RhCu2 (C2/m)

RhCu2 was modelled from PtCu2 (C2/m) by replacing Pt by Ir, then replacing Ir by Rh.

How was it computed?
We optimised the atoms and lattice with plane-wave PBEsol in our DFT code, keeping the symmetry. We then ran the hybrid HSE06 (VASP) on the result. For comparison we relaxed it with the machine-learned potential PET-OMat-S and MS1 (VASP).

Computing times, on virtual CPUs of a shared AMD EPYC server
Method | k-points | One run
PBEsol (our DFT code) | 11×11×8 | 74 s on 1 CPU
r2SCAN (our DFT code) | 11×11×8 | 58 s on 1 CPU
MS1 (VASP) | 11×11×8 | not given
HSE06 (VASP) | 10×10×6 | not given
PET-OMat-S | n/a | under 1 s on 1 CPU
PBEsol+DMFT (w2dynamics) | 10×10×8 | not given
One run is the wall time to compute the 6-atom cell from scratch, at fixed geometry with those k-points, plus any analysis of its bands, orbitals and charges, which differs between methods. HSE06 (VASP) takes its exact exchange from every second k-point along each axis. DMFT's k-points and times are for primitive cells, which can have fewer atoms, and one run covers its bands and all the iterations of its loop.

HSE06 tends to make a metal's bands too wide and its moments too large, so a GGA is often nearer to measurement. MS1 is a meta-GGA “made simple”, with one fitted parameter. The density of states is a broadened average over interpolated bands, and can be 20% or more from the value at the Fermi level itself.

Where are the atoms?
{"space_group": "C2/m (No. 12)", "abc_angstrom": [8.11, 3.679, 5.147], "angles": [90, 107.58, 90], "sites": [["Cu", "2a", 0, 0, 0], ["Cu", "2c", 0, 0, 0.5], ["Cu", "4i", 0.3334, 0, 0.663], ["Rh", "4i", 0.3362, 0, 0.169]]}

What does the calculation predict?
Property | PBEsol | HSE06 | PET-OMat-S | MS1
Formation energy (eV/atom) | 0.099 | n/a | 0.078 | 0.102
Volume per atom (Å³) | 12.20 | n/a | 12.71 | 12.20
Bulk modulus (GPa) | 203 | n/a | 169 | n/a
Density of states at E_F (states/eV per atom) | 1.27 | 0.61 | n/a | 1.15
Shear modulus (GPa) | 60 | n/a | 52 | n/a
Debye temperature from elasticity (K) | 350 | n/a | 327 | n/a
Highest phonon at Γ (cm⁻¹) | 263 | n/a | 250 | n/a

It has no band gap in PBEsol, and the states at the Fermi level are mainly Rh d and Cu d. It has none in HSE06 either. The hybrid HSE06 in our DFT code has no result, as its relaxation didn't settle in 14 steps. Dynamical mean-field theory (PBEsol+DMFT in w2dynamics; U = 4.5 eV and J = 0.67 eV on Rh d) describes the paramagnet at 600 K. Such results depend on U and J. The paramagnet is a Fermi liquid. It has a mass enhancement of 1.2 and no large unscreened d moment.

What is known of its stability?
At 0 K, PBEsol finds no imaginary vibration at the zone centre. In PBEsol it is unstable against its elements.